Relaxed structures: P3N5

In P3N5, one P atom in 12 (5-fold site) was replaced by Si or Sn. All runs used one cell of 32 atoms, in which the atoms and the lattice relaxed.

P3N5 (Imm2), relaxed in PBE (VASP):
{"group": "Imm2", "cell": {"a": 2.629, "b": 13.061, "c": 4.493}, "sites": [["N", "2b", 0, 0.5, 0.0066], ["N", "4d", 0, 0.1038, 0.9228], ["N", "4d", 0, 0.2265, 0.2639], ["P", "2a", 0, 0, 0.7026], ["P", "4d", 0, 0.3171, 0.5411]]}

Si substituting for P (5-fold site) in P3N5 (Imm2), 1 in 12, relaxed in PBE (VASP):
32
Lattice="-5.2915 -0.0086 -4.5488 -5.2915 0.0073 4.5489 1.3237 6.5411 2.2859" pbc="T T T"
N -3.959 0.015 -2.229
P -5.29 4.128 -2.107
P -2.649 -0.003 -1.335
N -6.605 3.533 -1.116
N -3.975 3.533 -1.114
N -5.291 1.344 -0.378
N -2.657 1.337 -0.319
N -7.924 1.352 -0.32
N -5.297 6.51 0.101
P -9.243 2.413 0.178
P -6.597 2.394 0.171
P -3.986 2.387 0.172
P -1.339 2.407 0.175
P -3.952 6.519 0.949
P -6.626 6.533 0.974
N -5.292 2.972 1.136
N -7.926 2.992 1.181
N -2.655 2.977 1.183
N 0.002 2.997 1.165
N -9.269 5.182 1.941
N -3.916 5.203 1.947
N -1.315 5.172 1.931
N -6.664 5.21 1.959
N -6.613 0.018 2.347
N -3.974 0.052 2.346
P -7.932 4.141 2.464
P -2.65 4.136 2.456
Si -5.291 4.157 2.479
P -5.293 0.017 3.225
N -6.659 3.545 3.478
N -3.924 3.548 3.477
N -5.294 1.371 4.219

Sn substituting for P (5-fold site) in P3N5 (Imm2), 1 in 12, relaxed in PBE (VASP):
32
Lattice="-5.3941 0.0387 -4.6084 -5.3917 -0.0378 4.6056 1.3483 6.5582 2.2483" pbc="T T T"
P -5.391 4.166 -2.213
N -6.698 3.571 -1.208
N -4.082 3.562 -1.201
N -5.393 1.389 -0.509
N -2.723 1.317 -0.364
N -8.048 1.384 -0.368
N -2.669 6.57 -0.032
P -9.378 2.438 0.148
P -6.701 2.431 0.099
P -4.083 2.404 0.103
P -1.402 2.407 0.134
N -5.406 6.389 0.152
P -3.985 6.535 0.884
P -1.355 6.522 0.878
P -6.796 6.559 0.933
N -5.392 2.964 1.052
N 0.008 3.007 1.098
N -2.727 2.944 1.184
N -8.056 2.992 1.183
N -1.305 5.147 1.867
N -9.487 5.182 1.902
N -7.019 5.343 2.003
N -3.765 5.331 1.975
N -4.064 0.024 2.38
P -2.623 4.131 2.443
P -8.161 4.144 2.463
Sn -5.393 4.358 2.653
N -6.97 3.538 3.579
N -3.816 3.551 3.576
N -5.413 1.361 4.183
N -5.393 6.459 4.619
P -4.051 6.516 5.501
